Relaxed structures: Sb2Se2Te

In Sb2Se2Te, one Sb atom in 14 was replaced by Pd or Ta. All runs used one cell of 35 atoms, in which the atoms and the lattice relaxed.

Pd substituting for Sb in Sb2Se2Te (R-3m), 1 in 14, spin-polarized, relaxed in r2SCAN+rVV10:
{"group": "R3", "cell": {"a": 10.808, "c": 29.373}, "sites": [["Pd", "3a", 0, 0, 0.1079], ["Sb", "3a", 0, 0, 0.3116], ["Sb", "9b", 0.0479, 0.2405, 0.9769], ["Sb", "9b", 0.0516, 0.2442, 0.7849], ["Sb", "9b", 0.1407, 0.7135, 0.313], ["Sb", "9b", 0.1413, 0.716, 0.12], ["Se", "3a", 0, 0, 0.5056], ["Se", "3a", 0, 0, 0.9251], ["Se", "9b", 0.0393, 0.236, 0.5935], ["Se", "9b", 0.0428, 0.2163, 0.1619], ["Se", "9b", 0.138, 0.7125, 0.5036], ["Se", "9b", 0.1447, 0.7177, 0.9266], ["Te", "3a", 0, 0, 0.7131], ["Te", "9b", 0.0486, 0.2389, 0.3802], ["Te", "9b", 0.1502, 0.7113, 0.7184]]}

Pd substituting for Sb in Sb2Se2Te (R-3m), 1 in 14, spin-polarized, relaxed in rVV10 (doubtful):
{"group": "R3", "cell": {"a": 11.099, "c": 29.095}, "sites": [["Pd", "3a", 0, 0, 0.7471], ["Sb", "3a", 0, 0, 0.5491], ["Sb", "9b", 0.0489, 0.8072, 0.4016], ["Sb", "9b", 0.051, 0.8103, 0.2139], ["Sb", "9b", 0.1399, 0.4234, 0.7374], ["Sb", "9b", 0.1412, 0.4264, 0.5476], ["Se", "3a", 0, 0, 0.3488], ["Se", "3a", 0, 0, 0.9333], ["Se", "9b", 0.0475, 0.8063, 0.0174], ["Se", "9b", 0.0485, 0.8111, 0.6006], ["Se", "9b", 0.1368, 0.4306, 0.9336], ["Se", "9b", 0.1627, 0.4528, 0.3591], ["Te", "3a", 0, 0, 0.1436], ["Te", "9b", 0.0451, 0.8201, 0.8049], ["Te", "9b", 0.1441, 0.4276, 0.1432]]}

Ta substituting for Sb in Sb2Se2Te (R-3m), 1 in 14, relaxed in r2SCAN+rVV10:
{"group": "R3", "cell": {"a": 10.97, "c": 29.145}, "sites": [["Sb", "3a", 0, 0, 0.4555], ["Sb", "9b", 0.0481, 0.2391, 0.1191], ["Sb", "9b", 0.0551, 0.2394, 0.9265], ["Sb", "9b", 0.1379, 0.7076, 0.2624], ["Sb", "9b", 0.1453, 0.7244, 0.4539], ["Se", "3a", 0, 0, 0.0688], ["Se", "3a", 0, 0, 0.6452], ["Se", "9b", 0.0358, 0.2395, 0.7368], ["Se", "9b", 0.0398, 0.2089, 0.3043], ["Se", "9b", 0.1443, 0.7145, 0.0708], ["Se", "9b", 0.145, 0.7175, 0.6445], ["Ta", "3a", 0, 0, 0.2582], ["Te", "3a", 0, 0, 0.8589], ["Te", "9b", 0.0493, 0.2395, 0.5243], ["Te", "9b", 0.1509, 0.7108, 0.8618]]}

Ta substituting for Sb in Sb2Se2Te (R-3m), 1 in 14, relaxed in rVV10:
{"group": "R3", "cell": {"a": 11.236, "c": 28.991}, "sites": [["Sb", "3a", 0, 0, 0.6891], ["Sb", "9b", 0.0401, 0.8042, 0.5459], ["Sb", "9b", 0.0556, 0.8101, 0.3579], ["Sb", "9b", 0.142, 0.4283, 0.6921], ["Sb", "9b", 0.1499, 0.4288, 0.8813], ["Se", "3a", 0, 0, 0.0765], ["Se", "3a", 0, 0, 0.4956], ["Se", "9b", 0.0466, 0.8089, 0.7414], ["Se", "9b", 0.052, 0.8129, 0.1622], ["Se", "9b", 0.1325, 0.4287, 0.0752], ["Se", "9b", 0.1658, 0.4597, 0.5026], ["Ta", "3a", 0, 0, 0.8825], ["Te", "3a", 0, 0, 0.2828], ["Te", "9b", 0.0445, 0.8197, 0.9477], ["Te", "9b", 0.1441, 0.4269, 0.2849]]}
